Relaxed structures: Sn2Ge2Se3Te

Shear strain was applied to Sn2Ge2Se3Te between [010] and [001]. The strain is the decrease of the right angle between them, in hundredths of a radian. Indices refer to the conventional cell of the ordered crystal (Pm). Only the atoms relaxed in the strained cells.

Sn2Ge2Se3Te (Pm), relaxed in rev-vdW-DF2 (VASP):
{"group": "Pm", "cell": {"a": 4.623, "b": 4.078, "c": 11.317, "beta": 90.64}, "sites": [["Ge", "1a", 0.6481, 0, 0.6085], ["Ge", "1a", 0.8682, 0, 0.1286], ["Se", "1a", 0.9849, 0, 0.351], ["Se", "1b", 0.0036, 0.5, 0.64], ["Se", "1b", 0.5068, 0.5, 0.1441], ["Sn", "1b", 0.0738, 0.5, 0.8915], ["Sn", "1b", 0.3918, 0.5, 0.3888], ["Te", "1a", 0.5228, 0, 0.8474]]}

Sn2Ge2Se3Te (Pm), +1.12% shear strain between [010] and [001], relaxed in rev-vdW-DF2 (VASP):
8
Lattice="-0.0003 -0.0492 4.6226 -4.0776 -0.0228 0 -0.0636 -11.3157 0.0078" pbc="T T T"
Se -2.058 -4.085 0.02
Sn -2.065 -1.243 0.342
Sn -2.084 -6.946 1.816
Se -2.08 -9.721 2.349
Te -0.024 -1.753 2.418
Ge -4.095 -4.485 3
Ge -4.115 -9.926 4.02
Se -0.044 -7.392 4.558

Sn2Ge2Se3Te (Pm), +2.25% shear strain between [010] and [001], relaxed in rev-vdW-DF2 (VASP):
8
Lattice="-0.0005 -0.0492 4.6226 -4.0776 -0.0457 0 -0.1277 -11.3157 0.0078" pbc="T T T"
Se -2.077 -4.097 0.021
Sn -2.088 -1.256 0.344
Sn -2.131 -6.958 1.815
Se -2.124 -9.733 2.347
Te -0.046 -1.753 2.42
Ge -4.112 -4.507 3
Ge -4.154 -9.948 4.018
Se -0.09 -7.391 4.556

Sn2Ge2Se3Te (Pm), +3.38% shear strain between [010] and [001], relaxed in rev-vdW-DF2 (VASP):
8
Lattice="-0.0008 -0.0492 4.6226 -4.0776 -0.0687 0 -0.1919 -11.3157 0.0078" pbc="T T T"
Se -2.096 -4.11 0.023
Sn -2.112 -1.271 0.344
Sn -2.178 -6.971 1.814
Se -2.167 -9.744 2.345
Te -0.068 -1.752 2.422
Ge -4.129 -4.529 3.001
Ge -4.195 -9.968 4.017
Se -0.135 -7.389 4.555
